Relaxed structures: SrSnN2

In SrSnN2 at 20 GPa, every Sn atom was replaced by V, Zr or Hf. Each began in the structure of SrSnN2, and the atoms and the lattice relaxed at 20 GPa within its symmetry.

SrSnN2 (P4/nmm), at 20 GPa, relaxed in r2SCAN (VASP):
{"group": "P4/nmm", "origin": 2, "cell": {"a": 3.824, "c": 7.957}, "sites": [["N", "2b", 0.25, 0.75, 0.5], ["N", "2c", 0.25, 0.25, 0.8562], ["Sn", "2c", 0.25, 0.25, 0.6093], ["Sr", "2c", 0.25, 0.25, 0.1485]]}

SrSnN2 (P4/nmm), at 20 GPa, relaxed in revTPSS (VASP):
{"group": "P4/nmm", "origin": 2, "cell": {"a": 3.834, "c": 7.939}, "sites": [["N", "2b", 0.25, 0.75, 0.5], ["N", "2c", 0.25, 0.25, 0.8605], ["Sn", "2c", 0.25, 0.25, 0.6114], ["Sr", "2c", 0.25, 0.25, 0.1521]]}

SrVN2 (P4/nmm), at 20 GPa, relaxed in r2SCAN (VASP):
{"group": "P4/nmm", "origin": 2, "cell": {"a": 3.697, "c": 7.163}, "sites": [["N", "2b", 0.25, 0.75, 0.5], ["N", "2c", 0.25, 0.25, 0.8266], ["Sr", "2c", 0.25, 0.25, 0.1691], ["V", "2c", 0.25, 0.25, 0.5842]]}

SrVN2 (P4/nmm), at 20 GPa, relaxed in PBEsol (VASP):
{"group": "P4/nmm", "origin": 2, "cell": {"a": 3.673, "c": 7.102}, "sites": [["N", "2b", 0.25, 0.75, 0.5], ["N", "2c", 0.25, 0.25, 0.8275], ["Sr", "2c", 0.25, 0.25, 0.1695], ["V", "2c", 0.25, 0.25, 0.5838]]}

SrVN2 (P4/nmm), at 20 GPa, relaxed in revTPSS (VASP):
{"group": "P4/nmm", "origin": 2, "cell": {"a": 3.704, "c": 7.138}, "sites": [["N", "2b", 0.25, 0.75, 0.5], ["N", "2c", 0.25, 0.25, 0.8285], ["Sr", "2c", 0.25, 0.25, 0.1711], ["V", "2c", 0.25, 0.25, 0.5837]]}

SrZrN2 (P4/nmm), at 20 GPa, relaxed in r2SCAN (VASP):
{"group": "P4/nmm", "origin": 2, "cell": {"a": 3.896, "c": 7.858}, "sites": [["N", "2b", 0.25, 0.75, 0.5], ["N", "2c", 0.25, 0.25, 0.8485], ["Sr", "2c", 0.25, 0.25, 0.1496], ["Zr", "2c", 0.25, 0.25, 0.5995]]}

SrZrN2 (P4/nmm), at 20 GPa, relaxed in revTPSS (VASP):
{"group": "P4/nmm", "origin": 2, "cell": {"a": 3.9, "c": 7.82}, "sites": [["N", "2b", 0.25, 0.75, 0.5], ["N", "2c", 0.25, 0.25, 0.8496], ["Sr", "2c", 0.25, 0.25, 0.1522], ["Zr", "2c", 0.25, 0.25, 0.5992]]}

SrHfN2 (P4/nmm), at 20 GPa, relaxed in r2SCAN (VASP):
{"group": "P4/nmm", "origin": 2, "cell": {"a": 3.872, "c": 7.805}, "sites": [["Hf", "2c", 0.25, 0.25, 0.5966], ["N", "2b", 0.25, 0.75, 0.5], ["N", "2c", 0.25, 0.25, 0.8452], ["Sr", "2c", 0.25, 0.25, 0.1494]]}

SrHfN2 (P4/nmm), at 20 GPa, relaxed in revTPSS (VASP):
{"group": "P4/nmm", "origin": 2, "cell": {"a": 3.879, "c": 7.762}, "sites": [["Hf", "2c", 0.25, 0.25, 0.5963], ["N", "2b", 0.25, 0.75, 0.5], ["N", "2c", 0.25, 0.25, 0.8466], ["Sr", "2c", 0.25, 0.25, 0.1523]]}
